Crystal record: NaSrCdBi (F-43m)

NaSrCdBi was built from NaSrHgSb (F-43m) by replacing Sb by Bi, then replacing Hg by Cd.

How was it computed?
The geometry is from r2SCAN (our DFT code, 500 eV cutoff) under symmetry constraints. Single-point runs followed with mBJ (VASP). Values from PBEsol (our DFT code) and the machine-learned potential SevenNet-0 follow a separate relaxation.

Computing times, on virtual CPUs of a shared Intel Xeon server
Method | k-points | One run
r2SCAN (our DFT code) | 6×6×6 | 71 s on 1 CPU
r2SCAN (GPAW) | 6×6×6 | not given
PBEsol (our DFT code) | 6×6×6 | 34 s on 1 CPU
mBJ (VASP) | 6×6×6 | not given
HSE06 (VASP) | 3×3×3 | not given
HSEsol (VASP) | 3×3×3 | not given
SevenNet-0 | n/a | under 1 s on 1 CPU
One run is the wall time to compute the 4-atom cell from scratch, at fixed geometry with those k-points, plus any analysis of its bands, orbitals and charges, which differs between methods. Semilocal runs correct the energies, forces and stresses of HSE06 (VASP) and HSEsol (VASP) for a coarse k-mesh, and a single run's time leaves them out.

Spin-orbit coupling is left out of the properties listed below, though the crystal holds Bi.

Where are the atoms?
The crystal is cubic (F-43m). Its primitive cell in extended XYZ format, in Å:
4
Lattice="0 3.961 3.961 3.961 0 3.961 3.961 3.961 0" pbc="T T T"
Na 0 0 0
Sr 3.961 3.961 3.961
Bi 1.98 1.98 1.98
Cd 5.941 5.941 5.941

What does the calculation predict?
Band gap (eV): r2SCAN gives 0.09, mBJ gives 0.21
Formation energy (eV/atom): r2SCAN gives −0.564, PBEsol gives −0.477, SevenNet-0 gives −0.492
Volume per atom (Å³): r2SCAN gives 31.07, PBEsol gives 29.87, SevenNet-0 gives 31.55
Bulk modulus (GPa): PBEsol gives 28, SevenNet-0 gives 25
Shear modulus (GPa): PBEsol gives 15, SevenNet-0 gives 4
Debye temperature from elasticity (K): PBEsol gives 170, SevenNet-0 gives 86
Highest TO phonon at Γ (cm⁻¹): r2SCAN gives 131, PBEsol gives 138, SevenNet-0 gives 109

The r2SCAN gap is so narrow that the bands may be crossed or inverted. VdW-DF2 in the program VASP disagrees on the volume per atom, giving 33.94 Å³.

What is known of its stability?
At 0 K, r2SCAN finds no imaginary vibration at the zone centre, though SevenNet-0 finds a vibration that is very soft or unstable.